Monoclinic NaLiLuSbS4 from first principles

NaLiLuSbS4 was modelled from Na2ScSbTe4 (P2/m) by replacing Te by S, then replacing 50% of the Na by Li in an ordered pattern, then replacing Sc by Lu.

VASP relaxed the cell in HSE06, with PBE PAW potentials (Li_sv, Na_pv, S, Sb_GW, Lu), a 520 eV cutoff, Gaussian smearing of 0.02 eV, 25% exact exchange screened at 0.2 1/Å, and energies, forces and stresses corrected to twice the k-points along each axis by r2SCAN's change. A copy was also relaxed with r2SCAN (VASP) and the machine-learned potential PET-OMAD-S.

Computing times, on virtual CPUs of a shared Intel Xeon server
Method | k-points | One run
HSE06 (VASP) | 3×4×3 | 4.8 min on 16 CPUs
r2SCAN (VASP) | 4×7×4 | 6.3 min on 1 CPU
revTPSS (VASP) | 4×7×4 | 19 min on 1 CPU
revPBE0 (VASP) | 2×4×2 | 2.9 min on 8 CPUs
PET-OMAD-S | n/a | under 1 s on 1 CPU
One run is the wall time to compute the 8-atom cell from scratch, at fixed geometry with those k-points, plus any analysis of its bands, orbitals and charges, which differs between methods. Semilocal runs correct the energies, forces and stresses of HSE06 (VASP) for a coarse k-mesh, and a single run's time leaves them out.

Spin-orbit coupling is left out of the properties listed below, though the crystal holds Sb. The formation energy's elemental references include the S8 molecule. The HSE06 k-mesh is coarse, which can put its gap about 0.05 eV off.

The crystal is monoclinic (P2/m). Its primitive cell in POSCAR format:
NaLiLuSbS4
1.0
6.7992 0 -0.0073
0 3.8841 0
-2.2437 0 6.4075
Li Na Lu Sb S
1 1 1 1 4
Direct
0 0 0
0.5 0.5 0
0 0.5 0.5
0.5 0 0.5
0.2385 0 0.733
0.7615 0 0.267
0.2445 0.5 0.2596
0.7555 0.5 0.7404

Band gap (eV): HSE06 gives 2.10, r2SCAN gives 1.79
Formation energy (eV/atom): HSE06 gives −1.325, r2SCAN gives −1.429, PET-OMAD-S gives −1.203
Volume per atom (Å³): HSE06 gives 21.14, r2SCAN gives 21.06, PET-OMAD-S gives 20.55
Bulk modulus (GPa): PET-OMAD-S gives 58

In HSE06 the gap is indirect; the valence edge is mainly S p and Sb s. revPBE0 typically makes a semiconductor's gap 0.6 eV too wide. The hybrid revPBE0 in the program VASP disagrees on the band gap, giving 2.81 eV. HLE17 in the program VASP has no result, as it failed a test of convergence.

At 0 K, PET-OMAD-S finds a vibration that is very soft or unstable.